Relaxed structures: MgLa3Y2

In MgLa3Y2, every Mg atom was replaced by Al, Ag or Cd. Each began in the structure of MgLa3Y2, and the atoms and the lattice relaxed within its symmetry.

MgLa3Y2 (P4/mmm), relaxed in PBEsol (our DFT code):
{"group": "P4/mmm", "cell": {"a": 3.648, "c": 14.389}, "sites": [["La", "1a", 0, 0, 0], ["La", "2g", 0, 0, 0.3452], ["Mg", "1d", 0.5, 0.5, 0.5], ["Y", "2h", 0.5, 0.5, 0.1706]]}

MgLa3Y2 (P4/mmm), relaxed in r2SCAN (our DFT code) (doubtful: it relaxed to a cell whose proportions differ from the given one's by over 8%):
{"group": "P4/mmm", "cell": {"a": 3.869, "c": 13.77}, "sites": [["La", "1a", 0, 0, 0], ["La", "2g", 0, 0, 0.3514], ["Mg", "1d", 0.5, 0.5, 0.5], ["Y", "2h", 0.5, 0.5, 0.1724]]}

MgLa3Y2 (P4/mmm), relaxed in mBEEF (VASP):
{"group": "P4/mmm", "cell": {"a": 3.801, "c": 14.053}, "sites": [["La", "1a", 0, 0, 0], ["La", "2g", 0, 0, 0.3518], ["Mg", "1d", 0.5, 0.5, 0.5], ["Y", "2h", 0.5, 0.5, 0.1727]]}

AlLa3Y2 (P4/mmm), unstable to distortion according to a learned potential, relaxed in mBEEF (VASP):
{"group": "P4/mmm", "cell": {"a": 3.768, "c": 13.825}, "sites": [["Al", "1d", 0.5, 0.5, 0.5], ["La", "1a", 0, 0, 0], ["La", "2g", 0, 0, 0.3681], ["Y", "2h", 0.5, 0.5, 0.1756]]}

AgLa3Y2 (P4/mmm), relaxed in mBEEF (VASP):
{"group": "P4/mmm", "cell": {"a": 3.761, "c": 13.962}, "sites": [["Ag", "1d", 0.5, 0.5, 0.5], ["La", "1a", 0, 0, 0], ["La", "2g", 0, 0, 0.3634], ["Y", "2h", 0.5, 0.5, 0.1749]]}

CdLa3Y2 (P4/mmm), relaxed in r2SCAN (our DFT code):
{"group": "P4/mmm", "cell": {"a": 3.841, "c": 13.856}, "sites": [["Cd", "1d", 0.5, 0.5, 0.5], ["La", "1a", 0, 0, 0], ["La", "2g", 0, 0, 0.3549], ["Y", "2h", 0.5, 0.5, 0.173]]}

CdLa3Y2 (P4/mmm), relaxed in mBEEF (VASP):
{"group": "P4/mmm", "cell": {"a": 3.783, "c": 14.172}, "sites": [["Cd", "1d", 0.5, 0.5, 0.5], ["La", "1a", 0, 0, 0], ["La", "2g", 0, 0, 0.3554], ["Y", "2h", 0.5, 0.5, 0.1728]]}

AlLa3Y2 (P4/mmm), held on the lattice of MgLa3Y2, relaxed in PBEsol (our DFT code):
{"group": "P4/mmm", "cell": {"a": 3.647, "c": 14.391}, "sites": [["Al", "1d", 0.5, 0.5, 0.5], ["La", "1a", 0, 0, 0], ["La", "2g", 0, 0, 0.3631], ["Y", "2h", 0.5, 0.5, 0.1753]]}

AlLa3Y2 (P4/mmm), held on the lattice of MgLa3Y2, relaxed in mBEEF (VASP):
{"group": "P4/mmm", "cell": {"a": 3.799, "c": 14.072}, "sites": [["Al", "1d", 0.5, 0.5, 0.5], ["La", "1a", 0, 0, 0], ["La", "2g", 0, 0, 0.3693], ["Y", "2h", 0.5, 0.5, 0.1758]]}
